Relaxed structures: Au3InBi

Biaxial strain was applied to Au3InBi in the (001) plane. Positive strain is tensile. Indices refer to the conventional cell of the ordered crystal (P2/m). On the hexagonal axes of the simpler crystal in which In and Bi aren't told apart, (001) is of the type {10-10}. The atoms and the rest of the lattice relaxed, so that the only stress is the imposed one.

Au3InBi (P2/m), -1% biaxial strain in the (001) plane, relaxed in PBEsol (VASP):
{"group": "P2/m", "cell": {"a": 5.955, "b": 4.714, "c": 7.905, "beta": 91.19}, "sites": [["Au", "1a", 0, 0, 0], ["Au", "1f", 0, 0.5, 0.5], ["Au", "2m", 0.1795, 0, 0.6711], ["Au", "2n", 0.1858, 0.5, 0.1495], ["Bi", "2m", 0.3198, 0, 0.3234], ["In", "2n", 0.3199, 0.5, 0.8219]]}

Au3InBi (P2/m), -2% biaxial strain in the (001) plane, relaxed in PBEsol (VASP):
{"group": "P2/m", "cell": {"a": 5.896, "b": 4.667, "c": 8.046, "beta": 90.12}, "sites": [["Au", "1a", 0, 0, 0], ["Au", "1f", 0, 0.5, 0.5], ["Au", "2m", 0.1825, 0, 0.6751], ["Au", "2n", 0.1826, 0.5, 0.1535], ["Bi", "2m", 0.3173, 0, 0.3295], ["In", "2n", 0.3225, 0.5, 0.8301]]}

Au3InBi (P2/m), -3% biaxial strain in the (001) plane, relaxed in PBEsol (VASP):
{"group": "P2/m", "cell": {"a": 5.837, "b": 4.619, "c": 8.189, "beta": 91.3}, "sites": [["Au", "1a", 0, 0, 0], ["Au", "1f", 0, 0.5, 0.5], ["Au", "2m", 0.1861, 0, 0.3202], ["Au", "2n", 0.1785, 0.5, 0.842], ["Bi", "2m", 0.3143, 0, 0.6642], ["In", "2n", 0.3263, 0.5, 0.1616]]}

Au3InBi (P2/m), -3% biaxial strain in the (001) plane, other dimensions held, relaxed in PBEsol (VASP):
{"group": "P2/m", "cell": {"a": 5.834, "b": 4.619, "c": 7.793, "beta": 91.76}, "sites": [["Au", "1a", 0, 0, 0], ["Au", "1f", 0, 0.5, 0.5], ["Au", "2m", 0.177, 0, 0.6729], ["Au", "2n", 0.1812, 0.5, 0.1523], ["Bi", "2m", 0.3254, 0, 0.326], ["In", "2n", 0.327, 0.5, 0.8266]]}
